Relaxed structures: GaAlO3

The Al and Ga atoms of GaAlO3 were arranged in different patterns on the sites that they share. All patterns used one cell of 20 atoms with 8 of these sites, and the atoms and the lattice relaxed.

GaAlO3 (R-3), relaxed in PBEsol (VASP):
{"group": "R-3", "cell": {"a": 4.887, "c": 13.259}, "sites": [["Al", "6c", 0, 0, 0.1509], ["Ga", "6c", 0, 0, 0.3591], ["O", "18f", 0.0103, 0.3097, 0.7528]]}

GaAlO3 (R32), R32 order with 75% unlike pairs, relaxed in PBEsol (VASP):
{"group": "R32", "cell": {"a": 4.894, "c": 13.231}, "sites": [["Al", "6c", 0, 0, 0.3968], ["Ga", "6c", 0, 0, 0.1047], ["O", "9d", 0, 0.3163, 0], ["O", "9e", 0, 0.7065, 0.5]]}

GaAlO3 (R32), R32 order with 12% unlike pairs, relaxed in PBEsol (VASP):
{"group": "R32", "cell": {"a": 4.888, "c": 26.532}, "sites": [["Al", "6c", 0, 0, 0.0495], ["Al", "6c", 0, 0, 0.3016], ["Ga", "6c", 0, 0, 0.1978], ["Ga", "6c", 0, 0, 0.4453], ["O", "9d", 0, 0.306, 0], ["O", "9e", 0, 0.3015, 0.5], ["O", "18f", 0.0106, 0.701, 0.7474]]}
